Hf6MoW2Pd3 (Cmmm)

This crystal was built from Hf2MoPd (P4/mmm) by replacing 66.7% of the Mo by W in an ordered pattern.

Method
We optimised the atoms and lattice with plane-wave r2SCAN, keeping the symmetry. For comparison we relaxed it with PBEsol and the machine-learned potential SevenNet-l3i5.

Computing times, on virtual CPUs of a shared AMD EPYC server
Method | k-points | One run
r2SCAN | 7×5×7 | 2.8 min on 1 CPU
PBEsol | 7×5×7 | 2 min on 1 CPU
SevenNet-l3i5 | n/a | under 1 s on 1 CPU
One run is the wall time to compute the 12-atom cell from scratch, at fixed geometry with those k-points, plus any analysis of its bands, orbitals and charges, which differs between methods.

The density of states is a broadened average over interpolated bands, and can be 20% or more from the value at the Fermi level itself.

Properties
Property | r2SCAN | PBEsol | SevenNet-l3i5
Formation energy (eV/atom) | −0.388 | −0.392 | −0.439
Volume per atom (Å³) | 18.12 | 17.72 | 18.33
Bulk modulus (GPa) | n/a | 173 | 153
Density of states within 0.4 eV of E_F (states/eV per atom) | 0.65 | 0.68 | n/a
Shear modulus (GPa) | n/a | 64 | 28
Debye temperature from elasticity (K) | n/a | 270 | 181

It has no band gap in r2SCAN.

Stability
At 0 K, r2SCAN finds no imaginary vibration at the zone centre.

Structure
{"space_group": "Cmmm (No. 65)", "abc_angstrom": [4.693, 14.094, 6.576], "angles": [90, 90, 90], "sites": [["W", "4i", 0, 0.3326, 0], ["Mo", "2a", 0, 0, 0], ["Pd", "4j", 0, 0.3332, 0.5], ["Pd", "2d", 0, 0, 0.5], ["Hf", "8n", 0, 0.1662, 0.2426], ["Hf", "4l", 0, 0.5, 0.2418]]}